Monoclinic CaVF7 from first principles

The starting structure is that of SrTaF7 (P21/m), with Ta replaced by V, and Sr replaced by Ca.

VASP relaxed the atoms and the lattice in PBE+U, with PBE PAW potentials (F, Ca_pv, V_pv), a 520 eV cutoff, Gaussian smearing of 0.05 eV, U = 3.25 eV on V d and 5×4×3 k-points along the computed cell's own vectors. r2SCAN was run once at that geometry, with no U, from the same starting spins. The spins are collinear and spin–orbit coupling is left out, so no moment has an orbital part. An atom's moment is the part within a sphere round it, so the atoms' moments needn't add up to the cell's.

Computing times, on virtual CPUs of a shared server
Method | k-points | Work | Runs | Total CPU time
PBE+U (VASP) | 5×4×3 | 1 cell of 18 atoms, relaxed | 3 | 66 min
r2SCAN (VASP) | 5×4×3 | 1 cell of 18 atoms, fixed geometry | 1 | 54 min
A total includes any relaxation, mostly from another method's geometry, and further runs for band edges, spin states, other properties or references, whose cells and meshes can differ.

The atoms moved far, or the cell changed much in shape, as it relaxed. So its bonds may not be those of the starting structure. The PBE+U formation energy is against the pure elements, each relaxed by the same method but with no U on V. It includes the fitted corrections of Wang et al. (2021) that the Materials Project uses: −0.462 eV for each F and −1.700 eV for each V. In a test on known compounds, such values lay typically 0.05 eV per atom from measured enthalpies, and over 0.18 in one case of ten. It doesn't show whether the crystal is stable against other compounds.

Net spin moment of the 18-atom cell: PBE+U gives 0.00 μB, r2SCAN gives 0.01 μB
Formation energy: PBE+U gives −3.220 eV/atom
Volume: PBE+U gives 12.94 Å³ per atom

In PBE+U the state given has no atom with a moment of 0.1 μB or more, and a gap at the computed k-points. Its spins started with sizes of 3 μB on V. The crystal was first relaxed from a start with parallel spins, and one other pattern of signs was then tried at that geometry. That ended with much the same moments as the first. An order that wasn't tried may lie lower. The relaxation kept the symmetry of the atoms and their starting spins. Any distortions of under 0.02 Å were then averaged out.

The crystal is monoclinic (P21/m). Its 18-atom cell in JSON:
{"lattice_angstrom": [[5.1392, 0.0, -0.8765], [0.0, 6.1202, 0.0], [-1.7289, 0.0, 7.6998]], "species": ["F", "F", "F", "F", "F", "F", "F", "F", "F", "F", "F", "F", "F", "F", "Ca", "Ca", "V", "V"], "fractional": [[0.2125, 0.75, 0.968], [0.7203, 0.5011, 0.7958], [0.7875, 0.25, 0.032], [0.2797, 0.0011, 0.2042], [0.6917, 0.75, 0.0855], [0.7829, 0.9548, 0.3575], [0.7829, 0.5452, 0.3575], [0.2171, 0.4548, 0.6425], [0.7203, 0.9989, 0.7958], [0.3083, 0.25, 0.9145], [0.2797, 0.4989, 0.2042], [0.535, 0.25, 0.5473], [0.2171, 0.0452, 0.6425], [0.465, 0.75, 0.4527], [0.9363, 0.75, 0.6521], [0.0637, 0.25, 0.3479], [0.4753, 0.75, 0.2134], [0.5247, 0.25, 0.7866]]}

Spin moments in μB, in the same order of atoms:
PBE+U: 0.00 0.00 0.00 0.00 0.00 0.00 0.00 0.00 0.00 0.00 0.00 0.00 0.00 0.00 0.00 0.00 0.00 0.00
r2SCAN: 0.00 0.00 0.00 0.00 0.00 0.00 0.00 0.00 0.00 0.00 0.00 0.00 0.00 0.00 0.00 0.00 0.00 0.00